Relaxed structures: HfGeO4

One point defect at a time was put into HfGeO4: O vacancy; Hf-on-Ge antisite. The perfect cell has 24 atoms. Its lattice was held, and the atoms relaxed.

A neutral O vacancy in HfGeO4 (I41/a), 24-atom cell, relaxed in PBE:
23
Lattice="-2.4499 -2.4499 -5.32 -2.4499 -2.4499 5.32 -4.8998 4.8998 0" pbc="T T T"
O -3.758 -1.613 -4.468
O -6.04 1.588 -4.447
Ge -2.47 -0.015 -2.652
Ge -7.175 0.21 -2.494
O -3.265 -1.376 -1.79
O -5.752 -1.344 -0.867
O -4.144 1.278 -0.945
O -5.746 3.506 -0.878
O -4.016 -3.575 -0.84
Ge -4.938 -0.013 0.007
Hf -2.498 2.419 -0.001
Hf -2.486 -2.371 0.089
O -6.298 0.844 0.779
O -3.624 -0.841 0.89
O -3.574 1.568 1.736
O -3.586 -3.299 1.809
O -6.205 -1.592 1.768
O -6.258 3.299 1.819
Hf -2.464 -0.002 2.647
Hf -7.236 0.087 2.62
O -5.717 1.112 3.475
O -4.054 -1.171 3.557
Ge -7.346 2.43 5.296

A neutral Hf-on-Ge antisite in HfGeO4 (I41/a), 24-atom cell, relaxed in PBE:
24
Lattice="-2.4499 -2.4499 -5.32 -2.4499 -2.4499 5.32 -4.8998 4.8998 0" pbc="T T T"
Hf -4.9 0 -5.277
O -3.91 -1.528 -4.374
O -5.89 1.528 -4.374
Hf -4.895 -2.389 -2.654
Hf -4.905 2.389 -2.654
O -3.325 -1.246 -1.787
O -6.475 1.246 -1.787
O -3.98 -3.45 -0.974
O -5.82 3.45 -0.974
O -5.772 -1.323 -0.856
O -4.027 1.323 -0.856
Hf -2.45 -2.45 -0.051
Ge -4.9 0 0.021
O -3.587 -0.879 0.887
O -6.213 0.879 0.887
O -3.665 -3.401 1.698
O -6.134 3.401 1.698
O -6.126 -1.557 1.807
O -3.673 1.557 1.807
Ge -4.856 -2.454 2.654
Ge -4.943 2.454 2.654
O -3.934 -1.241 3.599
O -5.865 1.241 3.599
Hf -2.45 -2.45 5.309
